Tetragonal RbBa2V3O10 from first principles

The starting structure is that of CsSr2Nb3O10 (P4/mmm), with Nb replaced by V, Cs replaced by Rb, and Sr replaced by Ba.

Method
VASP relaxed the atoms and the lattice in PBE+U, with PBE PAW potentials (O, V_pv, Rb_sv, Ba_sv_GW), a 520 eV cutoff, Gaussian smearing of 0.05 eV, U = 3.25 eV on V d and 6×6×2 k-points along the computed cell's own vectors. r2SCAN was run once at that geometry, with no U, from the same starting spins. The spins are collinear and spin–orbit coupling is left out, so no moment has an orbital part. An atom's moment is the part within a sphere round it, so the atoms' moments needn't add up to the cell's.

Computing times, on virtual CPUs of a shared Intel Xeon server
Method | k-points | Work | Runs | Total CPU time
PBE+U (VASP) | 6×6×2 | 1 cell of 16 atoms, relaxed | 4 | 1.8 h
r2SCAN (VASP) | 6×6×2 | 1 cell of 16 atoms, fixed geometry | 1 | 3.3 h
A total includes any relaxation, mostly from another method's geometry, and further runs for band edges, spin states, other properties or references, whose cells and meshes can differ.

A machine-learned potential finds that the relaxed structure, once disturbed, distorts and gains about 16 meV per atom or more. The PBE+U formation energy is against the pure elements, each relaxed by the same method but with no U on V. It includes the fitted corrections of Wang et al. (2021) that the Materials Project uses: −0.687 eV for each O and −1.700 eV for each V. In a test on known compounds, such values lay typically 0.05 eV per atom from measured enthalpies, and over 0.18 in one case of ten. It doesn't show whether the crystal is stable against other compounds.

Structure
The crystal is tetragonal, P4/mmm (No. 123), with a = 3.787 Å, c = 15.840 Å. These and the sites are of the conventional cell, and the computed one has 16 atoms.

Element | Site | Position | Spin moment in PBE+U (μB) | Spin moment in r2SCAN (μB)
O | 2g | 0, 0, 0.4076 | 0.00 | 0.00
O | 4i | 0, 1/2, 0.2776 | 0.00 | 0.00
O | 2f | 0, 1/2, 0 | 0.00 | 0.00
O | 2g | 0, 0, 0.1189 | 0.00 | 0.00
V | 2g | 0, 0, 0.3029 | 0.00 | 0.00
V | 1a | 0, 0, 0 | 0.00 | 0.00
Rb | 1d | 1/2, 1/2, 1/2 | 0.00 | 0.00
Ba | 2h | 1/2, 1/2, 0.1439 | 0.00 | 0.00

Results
Property | Method and value
Net spin moment of the 16-atom cell | PBE+U gives 0.00 μB, r2SCAN gives 0.01 μB
Formation energy | PBE+U gives −2.633 eV/atom
Volume | PBE+U gives 14.20 Å³ per atom

In PBE+U the state given has no atom with a moment of 0.1 μB or more, and a gap at the computed k-points. Its spins started with sizes of 3 μB on V. The crystal was first relaxed from a start with parallel spins, and two other patterns of signs were then tried at that geometry. Both ended with much the same moments as the first. An order that wasn't tried may lie lower. The relaxation kept the symmetry of the atoms and their starting spins. Any distortions of under 0.02 Å were then averaged out.